NaGdSSe (R3m)

The starting structure is that of NaGdS2 (R-3m), with half of the S replaced by Se in one ordered arrangement.

How was it computed?
VASP relaxed the cell in PBEsol, with PBE PAW potentials (Na_pv, S, Se, Gd), a 500 eV cutoff, Gaussian smearing of 0.02 eV. A copy was also relaxed with the machine-learned potential SevenNet-0.

Computing times, on virtual CPUs of a shared server
Method | k-points | One run
PBEsol (VASP) | 9×9×9 | 3.6 min on 8 CPUs
SevenNet-0 | n/a | under 1 s on 1 CPU
One run is the wall time to compute the 4-atom cell from scratch, at fixed geometry with those k-points, plus any analysis of its bands, orbitals and charges, which differs between methods.

The formation energy's elemental references include the S8 molecule. PBEsol: Without U the 4f levels lie too near the Fermi level. The spins were started parallel, and another order may lie lower.

Where are the atoms?
The crystal is trigonal (R3m). Its primitive cell in POSCAR format:
NaGdSSe
1.0
-4.0545 0 0
2.0272 -3.5113 0
2.0272 1.1704 6.7294
Na S Se Gd
1 1 1 1
Direct
0.9955 0.4977 0.4932
0.4852 0.7426 0.2278
0.5115 0.2557 0.7672
0.0079 0.0039 0.0118

Na has 3 S at 2.94 and 3 Se at 2.98 Å; Gd has 3 S at 2.76 and 3 Se at 2.86 Å.

What is known of its stability?
At 0 K, SevenNet-0 finds no imaginary vibration in a supercell of 16 atoms.

What does the calculation predict?
Band gap (eV): PBEsol gives 1.48
Formation energy (eV/atom): PBEsol gives −1.782, SevenNet-0 gives −1.783
Spin moment per atom (μB): PBEsol gives 1.75
Volume per atom (Å³): PBEsol gives 23.95, SevenNet-0 gives 25.12
Bulk modulus (GPa): SevenNet-0 gives 38

In PBEsol the valence edge is mainly Se p and S p; the conduction edge is mainly Gd f.